Crystal record: Ag2HgGeTeS3 (Cm)

This crystal was modelled from Cu2HgGeS4 (I-42m) by replacing Cu by Ag, then replacing 25% of the S by Te in an ordered pattern.

How was it computed?
We optimised the atoms and lattice with plane-wave r2SCAN, keeping the symmetry. For comparison we relaxed it with the hybrid HSE06 and PBEsol.

Computing times, on virtual CPUs of a shared AMD EPYC server
Method | k-points | One run
r2SCAN | 9×9×9 | 4 min on 2 CPUs
PBEsol | 9×9×9 | 4 min on 2 CPUs
HSE06 | 9×9×9 | 2 min on 16 CPUs
One run is the wall time to compute the 8-atom cell from scratch, at fixed geometry with those k-points, plus any analysis of its bands, orbitals and charges, which differs between methods.

Spin-orbit coupling is left out of the properties listed below, though the crystal holds Hg and Te. The formation energy's elemental references include the S8 molecule. The density of states is a broadened average over interpolated bands, and can be 20% or more from the value at the Fermi level itself.

Where are the atoms?
data_Ag2HgGeTeS3
_symmetry_space_group_name_H-M 'Cm'
_symmetry_Int_Tables_number 8
_cell_length_a 8.343
_cell_length_b 8.044
_cell_length_c 7.192
_cell_angle_alpha 90
_cell_angle_beta 124.12
_cell_angle_gamma 90
loop_
_atom_site_label
_atom_site_fract_x
_atom_site_fract_y
_atom_site_fract_z
Te1 0.8487 0 0.269
S1 0.3844 0.2238 0.7552
S2 0.3637 0 0.1984
Ag1 0.0278 0.2945 0.5206
Ge1 0.4755 0 0.9802
Hg1 0.9876 0 0.001

What does the calculation predict?
Band gap (eV): r2SCAN gives 0.23, HSE06 gives 0.83, PBEsol gives 0.00
Formation energy (eV/atom): r2SCAN gives −0.250, HSE06 gives −0.267, PBEsol gives −0.183
Volume per atom (Å³): r2SCAN gives 24.97, HSE06 gives 25.31, PBEsol gives 24.16
Density of states within 0.4 eV of E_F (states/eV per atom): PBEsol gives 0.11

What is known of its stability?
At 0 K, r2SCAN finds no imaginary vibration at the zone centre, though the machine-learned potential MACE-MPA-0 finds a vibration that is very soft or unstable. Its r2SCAN energy of mixing from Ag2HgGeS4 and Ag2HgGeTe4 in the I-42m structure is +12 meV/atom.